Relaxed structures: PtAlO4

The Al and Pt atoms of PtAlO4 were arranged in different patterns on the sites that they share. All patterns used one cell of 24 atoms with 8 of these sites, and the atoms and the lattice relaxed.

PtAlO4 (I41md), relaxed in r2SCAN (VASP):
{"group": "I4_1md", "cell": {"a": 6.289, "c": 5.992}, "sites": [["Al", "4a", 0, 0, 0.5148], ["O", "8b", 0, 0.1912, 0.2641], ["O", "8b", 0, 0.1992, 0.745], ["Pt", "4a", 0, 0, 0]]}

PtAlO4 (I41md), relaxed in PBEsol (VASP):
{"group": "I4_1md", "cell": {"a": 6.278, "c": 5.997}, "sites": [["Al", "4a", 0, 0, 0.515], ["O", "8b", 0, 0.1912, 0.2629], ["O", "8b", 0, 0.199, 0.7461], ["Pt", "4a", 0, 0, 0.9998]]}

PtAlO4 (P-421m), relaxed in r2SCAN (VASP):
{"group": "P-42_1m", "cell": {"a": 4.447, "c": 5.991}, "sites": [["Al", "2c", 0, 0.5, 0.1165], ["O", "4e", 0.1909, 0.3091, 0.364], ["O", "4e", 0.1985, 0.3015, 0.884], ["Pt", "2c", 0, 0.5, 0.6292]]}

PtAlO4 (P-421m), relaxed in PBEsol (VASP):
{"group": "P-42_1m", "cell": {"a": 4.44, "c": 5.997}, "sites": [["Al", "2c", 0, 0.5, 0.1163], ["O", "4e", 0.1912, 0.3088, 0.3649], ["O", "4e", 0.1981, 0.3019, 0.8823], ["Pt", "2c", 0, 0.5, 0.6281]]}

PtAlO4 (Pmmm), relaxed in PBEsol (VASP):
{"group": "Pmmm", "cell": {"a": 3.036, "b": 6.282, "c": 6.305}, "sites": [["Al", "1b", 0.5, 0, 0], ["Al", "1e", 0, 0.5, 0], ["O", "2m", 0, 0.196, 0], ["O", "2n", 0, 0.3062, 0.5], ["O", "2s", 0.5, 0, 0.301], ["O", "2t", 0.5, 0.5, 0.1907], ["Pt", "1c", 0, 0, 0.5], ["Pt", "1h", 0.5, 0.5, 0.5]]}

PtAlO4 (Cmmm), relaxed in PBEsol (VASP):
{"group": "Cmmm", "cell": {"a": 6.224, "b": 6.362, "c": 3.004}, "sites": [["Al", "2d", 0, 0, 0.5], ["O", "4g", 0.1864, 0, 0], ["O", "4j", 0, 0.3007, 0.5], ["Pt", "2b", 0, 0.5, 0]]}
